Crystal record: Ru4Al3Sn (Im-3m)

Ru4Al3Sn was built from RuAl (Pm-3m) by replacing 25% of the Al by Sn in an ordered pattern.

Structure relaxed by r2SCAN in the program VASP. Relaxed separately: PBEsol (VASP).

Computing times, on virtual CPUs of a shared Intel Xeon server
Method | k-points | One run
r2SCAN (VASP) | 9×9×9 | 2.2 min on 1 CPU
PBEsol (VASP) | 9×9×9 | 56 s on 1 CPU
rMS-RPBEl (VASP) | 9×9×9 | 2.3 min on 1 CPU
SCAN (VASP) | 9×9×9 | 2.7 min on 1 CPU
One run is the wall time to compute the 8-atom cell from scratch, at fixed geometry with those k-points, plus any analysis of its bands, orbitals and charges, which differs between methods.

The thermal expansion is from quasi-harmonic theory to first order, for the perfect crystal. Against 74 measured crystals, r2SCAN's mean coefficient was typically 10% off, and one time in ten 30% or more. PBEsol's was no worse, at 9% and 21%. The phonons were computed in supercells, with k-meshes of their own and a smearing of 0.3 eV. The learned potential's expansion is only a rough guide: typically 10% off PBEsol's, and at times a third or more. A metal's electrons add a small part, which the learned potential leaves out. The heat capacity is that of harmonic phonons and any free electrons at the static lattice, with the work of expansion. Against 65 measured crystals, the heat capacity in r2SCAN or PBEsol was typically 1.5% off, and one time in ten 5% or more.

The crystal is cubic (Im-3m). Its primitive cell in fractional coordinates:
a, b, c = 5.272, 5.272, 5.272 Å; α, β, γ = 109.47°, 109.47°, 109.47°
Sn 0.5 0 0
Al 0.5 0.5 0.5
Al 0 0 0.5
Al 0 0.5 0
Ru 0 0 0
Ru 0 0.5 0.5
Ru 0.5 0 0.5
Ru 0.5 0.5 0

Method | Formation energy (eV/atom) | Volume per atom (Å³) | Mean linear thermal expansion coefficient at 300 K (10⁻⁶/K) | Heat capacity at constant pressure at 300 K (J/(K·mol of atoms))
r2SCAN | −0.555 | 14.10 | 8.02 | 23.4
PBEsol | −0.497 | 13.98 | 8.25 | 23.4

It has no band gap in r2SCAN, and the states at the Fermi level are mainly Ru d.

At 0 K, r2SCAN finds no imaginary vibration at the zone centre. Its r2SCAN energy of mixing from RuAl and RuSn in the Pm-3m structure is +5 meV/atom.